Relaxed structures: LaYPt4Ni6

In LaYPt4Ni6, the spins of the Ni atoms were started parallel, alternating in sign from one plane of Ni to the next, or absent. Indices refer to the conventional cell of the ordered crystal (Immm). On the hexagonal axes of the simpler crystal in which La and Y aren't told apart, (010) is of the type {0001}. The atoms, the lattice and the sizes of the moments relaxed in each state.

LaYPt4Ni6 (Immm), spins ferromagnetic, relaxed in PBEsol:
{"group": "Immm", "cell": {"a": 5.082, "b": 8.241, "c": 8.813}, "sites": [["La", "2a", 0, 0, 0], ["Ni", "4h", 0, 0.2515, 0.5], ["Ni", "8k", 0.25, 0.25, 0.25], ["Pt", "4i", 0, 0, 0.3374], ["Pt", "4j", 0, 0.5, 0.3286], ["Y", "2d", 0, 0.5, 0]]}

LaYPt4Ni6 (Immm), spins ferromagnetic, relaxed in r2SCAN (doubtful):
{"group": "Immm", "cell": {"a": 5.114, "b": 8.343, "c": 8.871}, "sites": [["La", "2a", 0, 0, 0], ["Ni", "4h", 0, 0.2513, 0.5], ["Ni", "8k", 0.25, 0.25, 0.25], ["Pt", "4i", 0, 0, 0.3377], ["Pt", "4j", 0, 0.5, 0.3281], ["Y", "2d", 0, 0.5, 0]]}

LaYPt4Ni6 (Immm), spins alternating (010) planes, relaxed in PBEsol:
{"group": "Immm", "cell": {"a": 5.085, "b": 8.234, "c": 8.813}, "sites": [["La", "2a", 0, 0, 0], ["Ni", "4h", 0, 0.2515, 0.5], ["Ni", "8k", 0.25, 0.25, 0.25], ["Pt", "4i", 0, 0, 0.3374], ["Pt", "4j", 0, 0.5, 0.3286], ["Y", "2d", 0, 0.5, 0]]}

LaYPt4Ni6 (Immm), spins alternating (010) planes, relaxed in r2SCAN (doubtful):
{"group": "Immm", "cell": {"a": 5.122, "b": 8.319, "c": 8.894}, "sites": [["La", "2a", 0, 0, 0], ["Ni", "4h", 0, 0.2513, 0.5], ["Ni", "8k", 0.25, 0.25, 0.25], ["Pt", "4i", 0, 0, 0.3379], ["Pt", "4j", 0, 0.5, 0.3278], ["Y", "2d", 0, 0.5, 0]]}

LaYPt4Ni6 (Immm), no spin, relaxed in PBEsol:
{"group": "Immm", "cell": {"a": 5.084, "b": 8.232, "c": 8.811}, "sites": [["La", "2a", 0, 0, 0], ["Ni", "4h", 0, 0.2516, 0.5], ["Ni", "8k", 0.25, 0.25, 0.25], ["Pt", "4i", 0, 0, 0.3374], ["Pt", "4j", 0, 0.5, 0.3286], ["Y", "2d", 0, 0.5, 0]]}

LaYPt4Ni6 (Immm), no spin, relaxed in r2SCAN:
{"group": "Immm", "cell": {"a": 5.126, "b": 8.257, "c": 8.885}, "sites": [["La", "2a", 0, 0, 0], ["Ni", "4h", 0, 0.2516, 0.5], ["Ni", "8k", 0.25, 0.25, 0.25], ["Pt", "4i", 0, 0, 0.3379], ["Pt", "4j", 0, 0.5, 0.3279], ["Y", "2d", 0, 0.5, 0]]}
